Relaxed structures: Ba2BiNbO6

One point defect at a time was put into Ba2BiNbO6: O vacancy (4-fold site); Nb vacancy; Nb-on-Bi antisite. The perfect cell has 40 atoms. Its lattice was held, and the atoms relaxed.

Ba2BiNbO6 (I4/m), relaxed in r2SCAN+D3(BJ):
{"group": "I4/m", "cell": {"a": 6.006, "c": 8.654}, "sites": [["Ba", "4d", 0, 0.5, 0.25], ["Bi", "2a", 0, 0, 0], ["Nb", "2b", 0, 0, 0.5], ["O", "4e", 0, 0, 0.2693], ["O", "8h", 0.1815, 0.7223, 0.5]]}

A neutral O vacancy (4-fold site) in Ba2BiNbO6 (I4/m), 40-atom cell, relaxed in r2SCAN:
39
Lattice="6.0278 -6.0278 0 -6.0278 -6.0278 0 0 6.0278 -8.6737" pbc="T T T"
Nb -2.956 3.009 -8.663
Bi -0.027 -5.972 -8.638
O 1.398 1.796 -8.556
O -4.062 -1.445 -8.509
O -1.31 4.029 -8.482
O -1.844 1.255 -8.443
O -2.755 -3.186 -6.738
O 2.843 -3.056 -6.665
Ba 0.054 -2.932 -6.604
Ba 2.974 0.028 -6.623
Ba 0.103 2.901 -6.452
Ba -3.009 0.015 -6.388
O 0.032 -0.046 -6.368
O -0.234 -5.614 -6.279
O 0.772 -7.534 -4.337
O -1.89 -6.714 -4.337
Nb -0.146 -5.962 -4.337
O 1.572 -4.724 -4.337
Bi -2.689 -3.177 -4.337
Bi 2.908 -2.964 -4.337
O 1.082 -1.767 -4.337
O -1.604 -1.19 -4.337
Nb 0.043 -0.02 -4.337
O 1.651 1.019 -4.337
O -1.136 1.543 -4.337
O -0.234 -5.614 -2.394
Ba 3.019 -6.012 -2.285
O 0.032 -0.046 -2.306
Ba 0.103 -9.155 -2.222
Ba -3.054 -6 -2.05
Ba 0.054 -2.932 -2.07
O 2.843 -3.056 -2.009
O -2.755 -3.186 -1.936
O -1.31 -8.026 -0.192
O 1.966 -7.473 -0.165
O 4.184 -4.773 -0.231
O 1.398 -10.26 -0.118
Nb -2.956 -9.047 -0.011
Bi -0.027 -5.972 -0.035

A neutral O vacancy (4-fold site) in Ba2BiNbO6 (I4/m), 40-atom cell, relaxed in PBEsol:
39
Lattice="5.983 -5.983 0 -5.983 -5.983 0 0 5.983 -8.6454" pbc="T T T"
Bi -0.019 -5.964 -8.604
Nb -2.936 2.988 -8.643
O -3.999 -1.372 -8.457
O 1.386 1.838 -8.547
O -1.252 4.003 -8.484
O -1.85 1.256 -8.399
O -2.728 -3.154 -6.706
O 2.841 -2.959 -6.645
Ba 0.053 -2.939 -6.564
Ba 2.96 0.026 -6.602
Ba -2.965 0.015 -6.363
Ba 0.082 2.859 -6.447
O -0.274 -5.606 -6.26
O 0.036 -0.044 -6.345
O 0.737 -7.55 -4.323
O -1.914 -6.726 -4.323
Nb -0.143 -5.955 -4.323
O 1.526 -4.745 -4.323
Bi -2.696 -3.164 -4.323
Bi 2.916 -2.922 -4.323
O 1.03 -1.777 -4.323
O -1.622 -1.145 -4.323
Nb 0.046 -0.029 -4.323
O 1.668 1.003 -4.323
O -1.117 1.566 -4.323
O -0.274 -5.606 -2.385
Ba 3.018 -5.968 -2.282
O 0.036 -0.044 -2.3
Ba 0.082 -9.107 -2.198
Ba 0.053 -2.939 -2.082
Ba -3.023 -5.957 -2.043
O 2.841 -2.959 -2
O -2.728 -3.154 -1.94
O -1.252 -7.963 -0.162
O 1.984 -7.355 -0.188
O 4.133 -4.727 -0.246
O 1.386 -10.128 -0.099
Nb -2.936 -8.979 -0.003
Bi -0.019 -5.964 -0.041

A neutral O vacancy (4-fold site) in Ba2BiNbO6 (I4/m), 40-atom cell, relaxed in r2SCAN+D3(BJ):
39
Lattice="6.0063 -6.0063 0 -6.0063 -6.0063 0 0 6.0063 -8.6542" pbc="T T T"
Bi -0.026 -5.959 -8.618
Nb -2.946 2.995 -8.645
O -4.047 -1.429 -8.484
O 1.389 1.801 -8.543
O -1.298 4.018 -8.469
O -1.847 1.249 -8.422
O -2.746 -3.173 -6.719
O 2.839 -3.028 -6.648
Ba 0.055 -2.926 -6.582
Ba 2.963 0.02 -6.612
Ba -2.999 0.008 -6.37
O 0.032 -0.043 -6.354
Ba 0.103 2.894 -6.438
O -0.24 -5.604 -6.269
O 0.781 -7.51 -4.327
O -1.886 -6.71 -4.327
Nb -0.144 -5.942 -4.327
O 1.551 -4.705 -4.327
Bi -2.685 -3.176 -4.327
Bi 2.912 -2.948 -4.327
O 1.079 -1.759 -4.327
O -1.6 -1.184 -4.327
Nb 0.045 -0.021 -4.327
O 1.654 1.017 -4.327
O -1.133 1.545 -4.327
O -0.24 -5.604 -2.385
Ba 3.007 -5.998 -2.284
O 0.032 -0.043 -2.3
Ba 0.103 -9.118 -2.216
Ba 0.055 -2.926 -2.072
Ba -3.043 -5.986 -2.043
O 2.839 -3.028 -2.006
O -2.746 -3.173 -1.935
O -1.298 -7.995 -0.185
O 1.959 -7.436 -0.17
O 4.16 -4.757 -0.232
O 1.389 -10.212 -0.111
Nb -2.946 -9.018 -0.01
Bi -0.026 -5.959 -0.036

A neutral Nb vacancy in Ba2BiNbO6 (I4/m), 40-atom cell, relaxed in r2SCAN:
39
Lattice="6.0278 -6.0278 0 -6.0278 -6.0278 0 0 6.0278 -8.6737" pbc="T T T"
Nb -3.013 -2.993 -8.628
Nb 2.973 -2.973 -8.594
O -1.395 -1.894 -8.593
Bi -0.011 0.024 -8.568
O -1.999 1.442 -8.629
O 4.213 1.356 -8.578
O -1.466 4.209 -8.634
O 0.095 -6.065 -6.709
O -3.156 -3.014 -6.65
O 2.823 -2.933 -6.642
Ba -0.037 -3.145 -6.397
Ba -3.231 0.034 -6.377
Ba 3.181 0.017 -6.397
Ba 0 3.278 -6.39
O 0.474 -0.396 -6.069
O -1.355 1.431 -4.661
O -1.502 -1.426 -4.451
O -1.632 -4.39 -4.438
O -4.463 -1.633 -4.363
O 4.406 -1.61 -4.447
O 1.679 -4.458 -4.325
Bi -3.01 -2.976 -4.275
Nb -0.003 0.049 -4.325
Bi 2.98 -2.967 -4.224
O 1.449 1.406 -4.184
O 1.457 -1.53 -3.852
O -0.326 0.007 -2.357
Ba 0.032 -8.763 -2.209
Ba -2.823 -5.978 -2.235
Ba 2.826 -5.983 -2.195
Ba -0.052 -3.144 -2.207
O 3.287 -3.13 -2.117
O -2.933 -2.989 -2.14
O -0.126 -6.012 -1.958
O -4.163 -7.466 -0.185
O 1.762 -7.439 -0.156
O 1.478 -4.202 -0.164
O 1.306 -10.182 -0.127
Bi 6.001 -5.95 -0.121

A neutral Nb vacancy in Ba2BiNbO6 (I4/m), 40-atom cell, relaxed in PBEsol:
39
Lattice="5.983 -5.983 0 -5.983 -5.983 0 0 5.983 -8.6454" pbc="T T T"
Nb 2.954 -2.975 -8.611
O -1.326 -1.911 -8.624
Bi -0.015 0.008 -8.523
O 4.117 1.324 -8.515
O -2.006 1.361 -8.531
O 0.066 -6.056 -6.673
O -3.049 -2.874 -6.592
O 2.838 -2.845 -6.601
Ba -0.056 -3.17 -6.423
Ba -3.229 0.017 -6.383
Ba 3.123 0.004 -6.38
Ba 0.004 3.231 -6.377
O 0.364 -0.468 -6.09
O -1.366 1.438 -4.694
O -1.571 -4.356 -4.415
O 4.375 -1.568 -4.36
O 1.475 1.381 -4.359
O 1.629 -4.435 -4.331
Bi -3.002 -2.98 -4.301
Bi 2.962 -2.963 -4.274
O -4.439 -1.607 -4.291
Nb -0.014 0.012 -4.313
O -1.49 -1.375 -4.229
O 1.418 -1.485 -3.821
O -0.236 0.309 -2.365
Ba 0.03 -8.748 -2.206
Ba -2.783 -5.95 -2.249
Ba 2.818 -5.967 -2.232
Ba -0.039 -3.202 -2.238
O 3.177 -3.158 -2.07
O -2.97 -3.091 -2.094
O -0.08 -5.916 -1.965
O -4.062 -7.322 -0.189
O 1.832 -7.339 -0.163
O -1.385 -1.883 -0.054
Bi -0.02 0.031 -0.126
O 1.269 -10.067 -0.034
Nb -2.984 -8.959 -0.001
O 1.374 -4.056 0

A neutral Nb vacancy in Ba2BiNbO6 (I4/m), 40-atom cell, relaxed in r2SCAN+D3(BJ):
39
Lattice="6.0063 -6.0063 0 -6.0063 -6.0063 0 0 6.0063 -8.6542" pbc="T T T"
Nb -2.999 -2.987 -8.617
Nb 2.961 -2.966 -8.584
O -1.379 -1.891 -8.59
O 4.185 1.347 -8.557
O -1.994 1.424 -8.608
O -1.441 4.184 -8.636
Bi -0.016 0.021 -8.545
O 0.082 -6.047 -6.683
O -3.121 -2.985 -6.624
O 2.831 -2.913 -6.619
Ba -0.039 -3.148 -6.388
Ba -3.224 0.028 -6.371
Ba 3.167 0.012 -6.38
Ba 0.001 3.253 -6.38
O 0.457 -0.404 -6.067
O -1.359 1.433 -4.654
O -1.612 -4.372 -4.416
O 4.392 -1.598 -4.418
O -1.493 -1.411 -4.401
O 1.659 -4.442 -4.323
Bi -3.008 -2.975 -4.273
O -4.446 -1.618 -4.347
Nb -0.009 0.035 -4.318
Bi 2.971 -2.964 -4.231
O 1.453 1.407 -4.214
O 1.446 -1.518 -3.848
O -0.299 0.073 -2.348
Ba 0.028 -8.75 -2.211
Ba -2.811 -5.965 -2.237
Ba 2.813 -5.971 -2.203
Ba -0.051 -3.155 -2.213
O 3.249 -3.126 -2.107
O -2.942 -2.993 -2.129
O -0.108 -5.984 -1.959
O -4.138 -7.417 -0.176
O 1.296 -10.136 -0.101
O 1.774 -7.398 -0.147
Bi 5.982 -5.946 -0.117
O 1.449 -4.162 -0.129

A neutral Nb-on-Bi antisite in Ba2BiNbO6 (I4/m), 40-atom cell, spin-polarized, relaxed in r2SCAN:
{"group": "I4/m", "cell": {"a": 8.525, "c": 17.347}, "sites": [["Ba", "16i", 0.2402, 0.2452, 0.1209], ["Bi", "2b", 0, 0, 0.5], ["Bi", "4d", 0, 0.5, 0.25], ["Nb", "2a", 0, 0, 0], ["Nb", "4c", 0, 0.5, 0], ["Nb", "4e", 0, 0, 0.2495], ["O", "4e", 0, 0, 0.1194], ["O", "4e", 0, 0, 0.3612], ["O", "8g", 0, 0.5, 0.1153], ["O", "8h", 0.0123, 0.2555, 0], ["O", "8h", 0.0169, 0.2684, 0.5], ["O", "16i", 0.0432, 0.7715, 0.2416]]}

A neutral Nb-on-Bi antisite in Ba2BiNbO6 (I4/m), 40-atom cell, spin-polarized, relaxed in PBEsol:
{"group": "I4/m", "cell": {"a": 8.461, "c": 17.291}, "sites": [["Ba", "16i", 0.24, 0.2459, 0.1204], ["Bi", "2b", 0, 0, 0.5], ["Bi", "4d", 0, 0.5, 0.25], ["Nb", "2a", 0, 0, 0], ["Nb", "4c", 0, 0.5, 0], ["Nb", "4e", 0, 0, 0.2492], ["O", "4e", 0, 0, 0.1183], ["O", "4e", 0, 0, 0.3608], ["O", "8g", 0, 0.5, 0.1151], ["O", "8h", 0.0167, 0.2523, 0], ["O", "8h", 0.0257, 0.2678, 0.5], ["O", "16i", 0.0498, 0.7718, 0.2407]]}

A neutral Nb-on-Bi antisite in Ba2BiNbO6 (I4/m), 40-atom cell, spin-polarized, relaxed in r2SCAN+D3(BJ):
{"group": "I4/m", "cell": {"a": 8.494, "c": 17.308}, "sites": [["Ba", "16i", 0.2411, 0.246, 0.121], ["Bi", "2b", 0, 0, 0.5], ["Bi", "4d", 0, 0.5, 0.25], ["Nb", "2a", 0, 0, 0], ["Nb", "4c", 0, 0.5, 0], ["Nb", "4e", 0, 0, 0.2492], ["O", "4e", 0, 0, 0.1198], ["O", "4e", 0, 0, 0.3613], ["O", "8g", 0, 0.5, 0.1154], ["O", "8h", 0.0132, 0.2552, 0], ["O", "8h", 0.0183, 0.2681, 0.5], ["O", "16i", 0.0456, 0.7713, 0.2421]]}
